Relaxed structures: CaYCuSTe2

In CaYCuSTe2, one Ca atom in 6 was replaced by Na, Sr or Bi. All runs used one cell of 36 atoms, in which the atoms and the lattice relaxed.

Na substituting for Ca in CaYCuSTe2 (Cmcm), 1 in 6, relaxed in r2SCAN:
{"group": "Amm2", "cell": {"a": 10.469, "b": 12.346, "c": 14.06}, "sites": [["Ca", "2a", 0, 0, 0.616], ["Ca", "4d", 0, 0.1664, 0.1152], ["Ca", "4e", 0.5, 0.1707, 0.5507], ["Cu", "2a", 0, 0, 0.8534], ["Cu", "2b", 0.5, 0, 0.8143], ["Cu", "4d", 0, 0.167, 0.3525], ["Cu", "4e", 0.5, 0.1682, 0.3133], ["Na", "2b", 0.5, 0, 0.053], ["S", "2a", 0, 0, 0.2637], ["S", "2b", 0.5, 0, 0.4029], ["S", "4d", 0, 0.1665, 0.7635], ["S", "4e", 0.5, 0.1688, 0.9011], ["Te", "4c", 0.1786, 0, 0.9834], ["Te", "4c", 0.32, 0, 0.683], ["Te", "8f", 0.1799, 0.1663, 0.4836], ["Te", "8f", 0.3178, 0.1675, 0.1841], ["Y", "4c", 0.2511, 0, 0.3326], ["Y", "8f", 0.251, 0.1663, 0.8339]]}

Na substituting for Ca in CaYCuSTe2 (Cmcm), 1 in 6, relaxed in PBEsol:
{"group": "Amm2", "cell": {"a": 10.305, "b": 12.102, "c": 13.865}, "sites": [["Ca", "2a", 0, 0, 0.6169], ["Ca", "4d", 0, 0.1663, 0.1162], ["Ca", "4e", 0.5, 0.1702, 0.5498], ["Cu", "2a", 0, 0, 0.853], ["Cu", "2b", 0.5, 0, 0.8143], ["Cu", "4d", 0, 0.167, 0.352], ["Cu", "4e", 0.5, 0.1674, 0.3139], ["Na", "2b", 0.5, 0, 0.0525], ["S", "2a", 0, 0, 0.2638], ["S", "2b", 0.5, 0, 0.403], ["S", "4d", 0, 0.1664, 0.7635], ["S", "4e", 0.5, 0.1682, 0.9012], ["Te", "4c", 0.1788, 0, 0.986], ["Te", "4c", 0.3204, 0, 0.68], ["Te", "8f", 0.1795, 0.1665, 0.4863], ["Te", "8f", 0.3181, 0.1672, 0.1814], ["Y", "4c", 0.2508, 0, 0.3328], ["Y", "8f", 0.2508, 0.1662, 0.8337]]}

Sr substituting for Ca in CaYCuSTe2 (Cmcm), 1 in 6, relaxed in r2SCAN:
{"group": "Amm2", "cell": {"a": 10.455, "b": 12.473, "c": 14.06}, "sites": [["Ca", "2a", 0, 0, 0.6141], ["Ca", "4d", 0, 0.1672, 0.1145], ["Ca", "4e", 0.5, 0.1654, 0.5519], ["Cu", "2a", 0, 0, 0.8509], ["Cu", "2b", 0.5, 0, 0.8135], ["Cu", "4d", 0, 0.1668, 0.3518], ["Cu", "4e", 0.5, 0.1658, 0.3138], ["S", "2a", 0, 0, 0.2627], ["S", "2b", 0.5, 0, 0.4031], ["S", "4d", 0, 0.1664, 0.7627], ["S", "4e", 0.5, 0.1694, 0.9016], ["Sr", "2b", 0.5, 0, 0.0562], ["Te", "4c", 0.1789, 0, 0.9825], ["Te", "4c", 0.3188, 0, 0.6841], ["Te", "8f", 0.1807, 0.1665, 0.4825], ["Te", "8f", 0.3163, 0.1687, 0.1854], ["Y", "4c", 0.2494, 0, 0.3334], ["Y", "8f", 0.2495, 0.166, 0.834]]}

Sr substituting for Ca in CaYCuSTe2 (Cmcm), 1 in 6, relaxed in PBEsol:
{"group": "Amm2", "cell": {"a": 10.293, "b": 12.232, "c": 13.861}, "sites": [["Ca", "2a", 0, 0, 0.6148], ["Ca", "4d", 0, 0.1673, 0.1151], ["Ca", "4e", 0.5, 0.1656, 0.5512], ["Cu", "2a", 0, 0, 0.8504], ["Cu", "2b", 0.5, 0, 0.8144], ["Cu", "4d", 0, 0.1667, 0.351], ["Cu", "4e", 0.5, 0.1656, 0.3142], ["S", "2a", 0, 0, 0.2625], ["S", "2b", 0.5, 0, 0.4031], ["S", "4d", 0, 0.1664, 0.7626], ["S", "4e", 0.5, 0.1691, 0.9017], ["Sr", "2b", 0.5, 0, 0.0553], ["Te", "4c", 0.1781, 0, 0.9853], ["Te", "4c", 0.3192, 0, 0.6817], ["Te", "8f", 0.1802, 0.1664, 0.4849], ["Te", "8f", 0.3166, 0.169, 0.1828], ["Y", "4c", 0.2495, 0, 0.3331], ["Y", "8f", 0.2494, 0.1658, 0.8342]]}

Bi substituting for Ca in CaYCuSTe2 (Cmcm), 1 in 6, relaxed in r2SCAN:
{"group": "Amm2", "cell": {"a": 10.461, "b": 12.436, "c": 14.032}, "sites": [["Bi", "2b", 0.5, 0, 0.0416], ["Ca", "2a", 0, 0, 0.6119], ["Ca", "4d", 0, 0.1657, 0.1142], ["Ca", "4e", 0.5, 0.1673, 0.5551], ["Cu", "2a", 0, 0, 0.8494], ["Cu", "2b", 0.5, 0, 0.8168], ["Cu", "4d", 0, 0.1672, 0.3524], ["Cu", "4e", 0.5, 0.1596, 0.3145], ["S", "2a", 0, 0, 0.2643], ["S", "2b", 0.5, 0, 0.407], ["S", "4d", 0, 0.1669, 0.7613], ["S", "4e", 0.5, 0.1701, 0.9019], ["Te", "4c", 0.1769, 0, 0.9816], ["Te", "4c", 0.3198, 0, 0.6847], ["Te", "8f", 0.1801, 0.168, 0.4839], ["Te", "8f", 0.3194, 0.1642, 0.1852], ["Y", "4c", 0.2484, 0, 0.3359], ["Y", "8f", 0.2475, 0.1676, 0.8324]]}

Bi substituting for Ca in CaYCuSTe2 (Cmcm), 1 in 6, relaxed in PBEsol:
{"group": "Amm2", "cell": {"a": 10.254, "b": 12.189, "c": 13.859}, "sites": [["Bi", "2b", 0.5, 0, 0.053], ["Ca", "2a", 0, 0, 0.6128], ["Ca", "4d", 0, 0.1656, 0.1145], ["Ca", "4e", 0.5, 0.1661, 0.5522], ["Cu", "2a", 0, 0, 0.8486], ["Cu", "2b", 0.5, 0, 0.8164], ["Cu", "4d", 0, 0.1673, 0.3511], ["Cu", "4e", 0.5, 0.1636, 0.3155], ["S", "2a", 0, 0, 0.2641], ["S", "2b", 0.5, 0, 0.4051], ["S", "4d", 0, 0.1666, 0.762], ["S", "4e", 0.5, 0.1695, 0.9024], ["Te", "4c", 0.1794, 0, 0.984], ["Te", "4c", 0.3201, 0, 0.6812], ["Te", "8f", 0.1796, 0.1683, 0.4863], ["Te", "8f", 0.32, 0.1633, 0.1815], ["Y", "4c", 0.2478, 0, 0.337], ["Y", "8f", 0.249, 0.1675, 0.8321]]}
